Relaxed structures: K2NaTa3O9

In K2NaTa3O9, every K atom was replaced by Li, Rb or Cs. Each began in the structure of K2NaTa3O9, and the atoms and the lattice relaxed within its symmetry.

K2NaTa3O9 (P-3m1), relaxed in PBEsol (VASP):
{"group": "P-3m1", "cell": {"a": 5.625, "c": 6.885}, "sites": [["K", "2d", "1/3", "2/3", 0.1668], ["Na", "1b", 0, 0, 0.5], ["O", "3f", 0, 0.5, 0.5], ["O", "6i", 0.166, 0.3319, 0.8316], ["Ta", "1a", 0, 0, 0], ["Ta", "2d", "1/3", "2/3", 0.6659]]}

Li2NaTa3O9 (P-3m1), unstable to distortion according to a learned potential, relaxed in PBEsol (VASP):
{"group": "P-3m1", "cell": {"a": 5.544, "c": 6.929}, "sites": [["Li", "2d", "1/3", "2/3", 0.2855], ["Na", "1b", 0, 0, 0.5], ["O", "3f", 0, 0.5, 0.5], ["O", "6i", 0.1642, 0.3283, 0.8301], ["Ta", "1a", 0, 0, 0], ["Ta", "2d", "1/3", "2/3", 0.6807]]}

Rb2NaTa3O9 (P-3m1), relaxed in PBEsol (VASP):
{"group": "P-3m1", "cell": {"a": 5.663, "c": 6.924}, "sites": [["Na", "1b", 0, 0, 0.5], ["O", "3f", 0, 0.5, 0.5], ["O", "6i", 0.1652, 0.3305, 0.8299], ["Rb", "2d", "1/3", "2/3", 0.1658], ["Ta", "1a", 0, 0, 0], ["Ta", "2d", "1/3", "2/3", 0.665]]}

Cs2NaTa3O9 (P-3m1), unstable to distortion according to a learned potential, relaxed in PBEsol (VASP):
{"group": "P-3m1", "cell": {"a": 5.737, "c": 6.991}, "sites": [["Cs", "2d", "1/3", "2/3", 0.1634], ["Na", "1b", 0, 0, 0.5], ["O", "3f", 0, 0.5, 0.5], ["O", "6i", 0.1638, 0.3275, 0.8263], ["Ta", "1a", 0, 0, 0], ["Ta", "2d", "1/3", "2/3", 0.6632]]}

Rb2NaTa3O9 (P-3m1), held on the lattice of K2NaTa3O9, relaxed in PBEsol (VASP):
{"group": "P-3m1", "cell": {"a": 5.625, "c": 6.885}, "sites": [["Na", "1b", 0, 0, 0.5], ["O", "3f", 0, 0.5, 0.5], ["O", "6i", 0.1651, 0.3303, 0.8297], ["Rb", "2d", "1/3", "2/3", 0.1657], ["Ta", "1a", 0, 0, 0], ["Ta", "2d", "1/3", "2/3", 0.665]]}
